Orthorhombic ZrIrCo5Ge6 from first principles

ZrIrCo5Ge6 was modelled from ZrRuCo5Ge6 (Cmm2; itself made from ZrCo6Ge6 by substitution) by replacing Ru by Ir.

PBEsol: plane-wave DFT (Quantum ESPRESSO), gave the structure
PET-OMat-S: machine-learned potential, relaxed for itself
SCAN: meta-GGA DFT (VASP), at the PBEsol geometry

Computing times, on virtual CPUs of a shared server
Method | k-points | One run
PBEsol (Quantum ESPRESSO) | 7×7×4 | 4.3 min on 8 CPUs
SCAN (VASP) | 7×7×4 | not given
PET-OMat-S | n/a | under 1 s on 1 CPU
One run is the wall time to compute the 13-atom cell from scratch, at fixed geometry with those k-points, plus any analysis of its bands, orbitals and charges, which differs between methods.

A machine-learned potential finds that this structure, once disturbed, distorts and gains at least 17 meV per atom. The density of states is a broadened average over interpolated bands, and can be 20% or more from the value at the Fermi level itself. The properties listed below are for a state with no moment on Co.

Method | Formation energy (eV/atom) | Volume per atom (Å³) | Density of states within 0.4 eV of E_F (states/eV per atom)
PBEsol | −0.380 | 13.23 | 0.67
PET-OMat-S | −0.325 | 13.80 | n/a
SCAN | n/a | n/a | 0.52

It has no band gap in PBEsol.

At 0 K, PET-OMat-S finds it unstable, with imaginary vibration at the zone centre (down to 118i cm⁻¹).

{"space_group": "Cmm2 (No. 35)", "abc_angstrom": [5.016, 8.886, 7.719], "angles": [90, 90, 90], "sites": [["Co", "4c", 0.25, 0.25, 0.7499], ["Co", "2b", 0, 0.5, 0.2502], ["Co", "4c", 0.25, 0.25, 0.2509], ["Ge", "4e", 0, 0.3263, 0.4959], ["Ge", "2a", 0, 0, 0.3371], ["Ge", "2a", 0, 0, 0.6563], ["Ge", "4e", 0, 0.3256, 0.0061], ["Zr", "2a", 0, 0, 0.9982], ["Ir", "2b", 0, 0.5, 0.7525]]}